Relaxed structures: Li2O

In Li2O, every O atom was replaced by S or Se. Each began in the structure of Li2O, and the atoms and the lattice relaxed within its symmetry.

Li2O (Fm-3m), relaxed in revPBE (ABINIT):
{"group": "Fm-3m", "cell": {"a": 4.677}, "sites": [["Li", "8c", 0.25, 0.25, 0.25], ["O", "4a", 0, 0, 0]]}

Li2S (Fm-3m), relaxed in revPBE (ABINIT):
{"group": "Fm-3m", "cell": {"a": 5.772}, "sites": [["Li", "8c", 0.25, 0.25, 0.25], ["S", "4a", 0, 0, 0]]}

Li2Se (Fm-3m), relaxed in revPBE (ABINIT):
{"group": "Fm-3m", "cell": {"a": 6.087}, "sites": [["Li", "8c", 0.25, 0.25, 0.25], ["Se", "4a", 0, 0, 0]]}
